Relaxed structures: KInSe2

Biaxial strain was applied to KInSe2 in the (001) plane. Positive strain is tensile. Indices refer to the conventional cell of the ordered crystal (I-42d). The atoms and the rest of the lattice relaxed, so that the only stress is the imposed one.

KInSe2 (I-42d), -2% biaxial strain in the (001) plane, relaxed in PBE (VASP):
{"group": "I-42d", "cell": {"a": 7.419, "c": 10.093}, "sites": [["In", "4b", 0, 0, 0.5], ["K", "4a", 0, 0, 0], ["Se", "8d", 0.1818, 0.25, 0.625]]}

KInSe2 (I-42d), -1% biaxial strain in the (001) plane, relaxed in PBE (VASP):
{"group": "I-42d", "cell": {"a": 7.495, "c": 9.853}, "sites": [["In", "4b", 0, 0, 0.5], ["K", "4a", 0, 0, 0], ["Se", "8d", 0.1809, 0.25, 0.625]]}

KInSe2 (I-42d), +1% biaxial strain in the (001) plane, relaxed in PBE (VASP):
{"group": "I-42d", "cell": {"a": 7.646, "c": 9.445}, "sites": [["In", "4b", 0, 0, 0.5], ["K", "4a", 0, 0, 0], ["Se", "8d", 0.1782, 0.25, 0.625]]}

KInSe2 (I-42d), +2% biaxial strain in the (001) plane, relaxed in PBE (VASP):
{"group": "I-42d", "cell": {"a": 7.722, "c": 9.277}, "sites": [["In", "4b", 0, 0, 0.5], ["K", "4a", 0, 0, 0], ["Se", "8d", 0.1764, 0.25, 0.625]]}

KInSe2 (I-42d), +2% biaxial strain in the (001) plane, other dimensions held, relaxed in PBE (VASP):
{"group": "I-42d", "cell": {"a": 7.722, "c": 9.635}, "sites": [["In", "4b", 0, 0, 0.5], ["K", "4a", 0, 0, 0], ["Se", "8d", 0.174, 0.25, 0.625]]}
